Relaxed structures: IrNi8

One point defect at a time was put into IrNi8: Ir-on-Ni antisite (next to 1 Ir and 11 Ni); H interstitial. The perfect cell has 27 atoms. Its lattice was held, and the atoms relaxed.

A neutral Ir-on-Ni antisite (next to 1 Ir and 11 Ni) in IrNi8 (I4/mmm), 27-atom cell, spin-polarized, relaxed in r2SCAN:
{"group": "Imm2", "cell": {"a": 7.483, "b": 10.656, "c": 7.483}, "sites": [["Ir", "2a", 0, 0, 0.0043], ["Ir", "2a", 0, 0, 0.6623], ["Ir", "4d", 0, 0.3332, 0.9998], ["Ni", "2a", 0, 0, 0.3332], ["Ni", "4c", 0.1633, 0.5, 0.5011], ["Ni", "4c", 0.1654, 0.5, 0.1686], ["Ni", "4c", 0.1671, 0.5, 0.8306], ["Ni", "4d", 0, 0.3339, 0.3361], ["Ni", "4d", 0, 0.3345, 0.6642], ["Ni", "8e", 0.1652, 0.1684, 0.4983], ["Ni", "8e", 0.1686, 0.1669, 0.1684], ["Ni", "8e", 0.1695, 0.1677, 0.8331]]}

A neutral Ir-on-Ni antisite (next to 1 Ir and 11 Ni) in IrNi8 (I4/mmm), 27-atom cell, spin-polarized, relaxed in PBEsol:
{"group": "Imm2", "cell": {"a": 7.456, "b": 10.563, "c": 7.456}, "sites": [["Ir", "2a", 0, 0, 0.3365], ["Ir", "2a", 0, 0, 0.9965], ["Ir", "4d", 0, 0.3331, 0.0002], ["Ni", "2a", 0, 0, 0.6666], ["Ni", "4c", 0.1633, 0.5, 0.4993], ["Ni", "4c", 0.1659, 0.5, 0.8319], ["Ni", "4c", 0.167, 0.5, 0.1694], ["Ni", "4d", 0, 0.3335, 0.6642], ["Ni", "4d", 0, 0.3342, 0.3358], ["Ni", "8e", 0.1655, 0.1678, 0.5014], ["Ni", "8e", 0.1685, 0.1667, 0.8313], ["Ni", "8e", 0.1694, 0.1679, 0.1671]]}

A neutral H interstitial in IrNi8 (I4/mmm), 27-atom cell, spin-polarized, relaxed in r2SCAN:
{"group": "Fmm2", "cell": {"a": 10.582, "b": 10.656, "c": 10.582}, "sites": [["H", "4a", 0, 0, 0.4987], ["Ir", "4a", 0, 0, 0.6769], ["Ir", "8c", 0, 0.1675, 0.1728], ["Ni", "4a", 0, 0, 0.0048], ["Ni", "4a", 0, 0, 0.3375], ["Ni", "8c", 0, 0.1668, 0.8417], ["Ni", "8c", 0, 0.1694, 0.5038], ["Ni", "8d", 0.1681, 0, 0.1726], ["Ni", "8d", 0.1684, 0, 0.841], ["Ni", "8d", 0.1717, 0, 0.5052], ["Ni", "16e", 0.1681, 0.167, 0.005], ["Ni", "16e", 0.1685, 0.1673, 0.34], ["Ni", "16e", 0.1688, 0.167, 0.6732]]}

A neutral H interstitial in IrNi8 (I4/mmm), 27-atom cell, spin-polarized, relaxed in PBEsol:
{"group": "Fmm2", "cell": {"a": 10.544, "b": 10.563, "c": 10.544}, "sites": [["H", "4a", 0, 0, 0.8483], ["Ir", "4a", 0, 0, 0.6676], ["Ir", "8c", 0, 0.1676, 0.1726], ["Ni", "4a", 0, 0, 0.0084], ["Ni", "4a", 0, 0, 0.3405], ["Ni", "8c", 0, 0.1671, 0.5033], ["Ni", "8c", 0, 0.1691, 0.8414], ["Ni", "8d", 0.1681, 0, 0.1726], ["Ni", "8d", 0.1686, 0, 0.504], ["Ni", "8d", 0.171, 0, 0.84], ["Ni", "16e", 0.168, 0.167, 0.3401], ["Ni", "16e", 0.1684, 0.1672, 0.0052], ["Ni", "16e", 0.1688, 0.1669, 0.672]]}
